Relaxed structures: SrCaGa2

The outermost plane of Ca on both faces of a (010) film of SrCaGa2 was replaced by Mg, Cd or Ba. The film has 16 atoms in its cell. They relaxed, at the in-plane lattice that an earlier step gave it.

A (010) film of SrCaGa2, about 8 Å thick (on the ordered crystal's own axes), relaxed in PBEsol:
16
Lattice="11.9993 0 0 0 4.4268 0 0 0 19.1519" pbc="T T F"
Sr 5.779 0 6.326
Ca 9.783 2.213 6.52
Ga 2.443 0 6.741
Ga 1.139 2.213 6.695
Ga 8.605 0 8.244
Ga 7.094 2.213 8.174
Ca 3.434 2.213 8.681
Sr 0.015 0 8.761
Sr 6.015 0 10.391
Ca 9.434 2.213 10.471
Ga 2.605 0 10.908
Ga 1.094 2.213 10.978
Ga 8.443 0 12.411
Ga 7.139 2.213 12.457
Ca 3.783 2.213 12.632
Sr 11.779 0 12.826

A (010) film of SrCaGa2, about 8 Å thick (on the ordered crystal's own axes), with Mg for the outermost Ca, relaxed in PBEsol:
16
Lattice="11.9993 0 0 0 4.4268 0 0 0 19.4987" pbc="T T F"
Sr 5.862 0 6.488
Ga 2.42 0 6.849
Ga 1.085 2.213 6.834
Mg 9.751 2.213 7.174
Ga 7.116 2.213 8.352
Ga 8.619 0 8.599
Ca 3.449 2.213 8.747
Sr 11.99 0 8.894
Sr 5.99 0 10.604
Ca 9.449 2.213 10.752
Ga 2.619 0 10.9
Ga 1.117 2.213 11.146
Mg 3.751 2.213 12.325
Ga 8.419 0 12.649
Ga 7.084 2.213 12.664
Sr 11.862 0 13.011

A (010) film of SrCaGa2, about 8 Å thick (on the ordered crystal's own axes), with Cd for the outermost Ca, relaxed in PBEsol:
16
Lattice="11.9993 0 0 0 4.4268 0 0 0 19.4987" pbc="T T F"
Ga 1.654 2.213 7.033
Sr 6.334 0 7.055
Ga 2.922 0 7.217
Cd 8.787 2.213 7.538
Sr 11.424 0 7.604
Ca 4.039 2.213 8.979
Ga 8.273 0 9.665
Ga 6.86 2.213 9.745
Ga 2.273 0 9.834
Ga 0.86 2.213 9.754
Ca 10.038 2.213 10.52
Sr 5.424 0 11.895
Cd 2.787 2.213 11.961
Ga 8.922 0 12.282
Sr 0.334 0 12.444
Ga 7.653 2.213 12.466

A (010) film of SrCaGa2, about 8 Å thick (on the ordered crystal's own axes), with Ba for the outermost Ca, relaxed in PBEsol:
16
Lattice="11.9993 0 0 0 4.4268 0 0 0 19.4987" pbc="T T F"
Ba 9.799 2.213 6.218
Sr 5.711 0 6.502
Ga 1.255 2.213 6.837
Ga 2.471 0 6.916
Ga 8.554 0 8.301
Ga 7.053 2.213 8.354
Sr 0.033 0 8.921
Ca 3.417 2.213 8.959
Ca 9.417 2.213 10.54
Sr 6.033 0 10.578
Ga 1.053 2.213 11.144
Ga 2.554 0 11.198
Ga 8.47 0 12.583
Ga 7.255 2.213 12.662
Sr 11.71 0 12.996
Ba 3.799 2.213 13.281
